Relaxed structures: Mg2Au2Ag3

Films of Mg2Au2Ag3 with (100) faces were cut to different thicknesses. Each has the bulk's composition, and bare surfaces. Indices refer to the conventional cell of the ordered crystal (C2/m). The in-plane lattice was held at the bulk's, and all atoms relaxed.

Mg2Au2Ag3 (C2/m), relaxed in PBEsol (VASP):
{"group": "C2/m", "cell": {"a": 8.965, "b": 4.125, "c": 6.523, "beta": 99.88}, "sites": [["Ag", "2a", 0, 0, 0], ["Ag", "4i", 0.1376, 0, 0.4303], ["Au", "4i", 0.0839, 0.5, 0.7291], ["Mg", "4i", 0.2074, 0.5, 0.1584]]}

The (100) surface of Mg2Au2Ag3 (C2/m), 4.4 Å film, relaxed in r2SCAN (VASP):
7
Lattice="4.1568 0 0 0 6.6335 0 0 0 16.6631" pbc="T T F"
Mg 0 5.191 6.674
Ag 2.078 3.221 7.1
Au 0 1.212 7.621
Ag 2.078 5.852 8.332
Au 0 3.858 9.042
Ag 2.078 1.849 9.563
Mg 0 6.513 9.989

The (100) surface of Mg2Au2Ag3 (C2/m), 4.4 Å film, relaxed in PBEsol (VASP):
7
Lattice="4.1251 0 0 0 6.5229 0 0 0 16.6631" pbc="T T F"
Mg 0 5.095 6.653
Ag 2.063 3.155 7.118
Au 0 1.204 7.634
Ag 2.063 5.754 8.332
Au 0 3.782 9.029
Ag 2.063 1.831 9.545
Mg 0 6.414 10.01

The (100) surface of Mg2Au2Ag3 (C2/m), 8.8 Å film, relaxed in r2SCAN (VASP):
14
Lattice="4.1568 0 0 0 6.6335 0 0 0 21.0789" pbc="T T F"
Mg 0 5.221 6.643
Ag 2.078 3.234 7.166
Au 0 1.237 7.664
Ag 2.078 5.948 8.211
Au 0 3.98 9.092
Ag 2.078 1.846 9.578
Mg 0 6.545 10.169
Mg 2.078 4.377 10.91
Ag 0 2.443 11.501
Au 2.078 0.308 11.987
Ag 0 4.974 12.868
Au 2.078 3.052 13.415
Ag 0 1.055 13.913
Mg 2.078 5.701 14.436

The (100) surface of Mg2Au2Ag3 (C2/m), 8.8 Å film, relaxed in PBEsol (VASP):
14
Lattice="4.1251 0 0 0 6.5229 0 0 0 21.0789" pbc="T T F"
Mg 0 5.112 6.624
Ag 2.063 3.148 7.177
Au 0 1.218 7.674
Ag 2.063 5.831 8.23
Au 0 3.885 9.066
Ag 2.063 1.808 9.585
Mg 0 6.443 10.175
Mg 2.063 4.297 10.904
Ag 0 2.41 11.493
Au 2.063 0.332 12.013
Ag 0 4.91 12.849
Au 2.063 2.999 13.405
Ag 0 1.069 13.902
Mg 2.063 5.628 14.455

The (100) surface of Mg2Au2Ag3 (C2/m), 13.2 Å film, relaxed in r2SCAN (VASP):
21
Lattice="4.1568 0 0 0 6.6335 0 0 0 25.4946" pbc="T T F"
Mg 0 5.223 6.623
Ag 2.078 3.254 7.138
Au 0 1.256 7.657
Ag 2.078 5.958 8.208
Au 0 3.973 9.089
Ag 2.078 1.872 9.578
Mg 0 6.582 10.141
Mg 2.078 4.377 10.894
Ag 0 2.447 11.547
Au 2.078 0.317 11.978
Ag 0 5.07 12.747
Au 2.078 3.19 13.516
Ag 0 1.06 13.948
Mg 2.078 5.764 14.601
Mg 0 3.559 15.353
Ag 2.078 1.635 15.916
Au 0 6.168 16.406
Ag 2.078 4.183 17.287
Au 0 2.251 17.837
Ag 2.078 0.253 18.357
Mg 0 4.917 18.871

The (100) surface of Mg2Au2Ag3 (C2/m), 13.2 Å film, relaxed in PBEsol (VASP):
21
Lattice="4.1251 0 0 0 6.5229 0 0 0 25.4946" pbc="T T F"
Mg 0 5.112 6.608
Ag 2.063 3.168 7.154
Au 0 1.234 7.664
Ag 2.063 5.839 8.222
Au 0 3.88 9.072
Ag 2.063 1.83 9.579
Mg 0 6.473 10.149
Mg 2.063 4.296 10.896
Ag 0 2.4 11.541
Au 2.063 0.346 12.008
Ag 0 4.986 12.747
Au 2.063 3.103 13.487
Ag 0 1.049 13.954
Mg 2.063 5.676 14.598
Mg 0 3.499 15.345
Ag 2.063 1.619 15.916
Au 0 6.092 16.422
Ag 2.063 4.133 17.273
Au 0 2.215 17.831
Ag 2.063 0.28 18.34
Mg 0 4.859 18.887
